Crystal record: K2MnI5Cl (I4mm)

K2MnI5Cl was built from K2MnCl6 (Fm-3m) by replacing 83.3% of the Cl by I in an ordered pattern.

The geometry is from r2SCAN (our DFT code, 500 eV cutoff) under symmetry constraints. Values from the hybrid HSE06 (our DFT code), PBEsol (VASP) and the machine-learned potential PET-OMat-S follow a separate relaxation.

Computing times, on virtual CPUs of a shared Intel Xeon server
Method | k-points | One run
r2SCAN (our DFT code) | 6×6×6 | 4.9 min on 2 CPUs
PBEsol (VASP) | 6×6×6 | not given
HSE06 (our DFT code) | 6×6×6 | 4.4 min on 16 CPUs
PET-OMat-S | n/a | under 1 s on 1 CPU
PBEsol+DMFT (w2dynamics) | 6×6×6 | not given
One run is the wall time to compute the 9-atom cell from scratch, at fixed geometry with those k-points, plus any analysis of its bands, orbitals and charges, which differs between methods. DMFT's k-points and times are for primitive cells, which can have fewer atoms, and one run covers its bands and all the iterations of its loop.

A machine-learned potential finds that this structure, once disturbed, distorts and gains at least 14 meV per atom. The formation energy's elemental references include the I2 molecule and antiferromagnetic fcc Mn. Bulk K2MnI5Cl was computed with parallel spins. At its relaxed geometry under PBEsol, one antiparallel start ends within 15 meV per magnetic atom, so the true order is left open.

data_K2MnI5Cl
_symmetry_space_group_name_H-M 'I4mm'
_symmetry_Int_Tables_number 107
_cell_length_a 7.99
_cell_length_b 7.99
_cell_length_c 10.541
_cell_angle_alpha 90
_cell_angle_beta 90
_cell_angle_gamma 90
loop_
_atom_site_label
_atom_site_fract_x
_atom_site_fract_y
_atom_site_fract_z
I1 0.2419 0.2419 0.002
I2 0 0 0.7553
Cl1 0 0 0.2255
K1 0 0.5 0.2507
Mn1 0 0 0.01

Mn has 1 Cl at 2.27 and 5 I at 2.68 to 2.73 Å.

Property | r2SCAN | HSE06 | PBEsol | PET-OMat-S
Formation energy (eV/atom) | −1.227 | −1.067 | −1.058 | −1.042
Spin moment per atom (μB) | 0.34 | 0.33 | 0.34 | n/a
Volume per atom (Å³) | 37.39 | 38.53 | 35.06 | 38.82

It has no band gap in r2SCAN. It has none in HSE06 either. Dynamical mean-field theory (PBEsol+DMFT in w2dynamics; U = 6.8 eV and J = 0.76 eV on Mn d; a static U of 4 eV on Cl p and 3 eV on I p) describes the paramagnet at 600 K. Such results depend on U and J, and a gap is typically 0.6 eV off. The paramagnet is an insulator, whose states are 2% Mn d just below the gap and 25% just above. It has a gap of about 0.3 eV and unscreened d moments of up to 3.7 μB.

At 0 K, PET-OMat-S finds it unstable, with imaginary vibration at the zone centre (down to 32i cm⁻¹).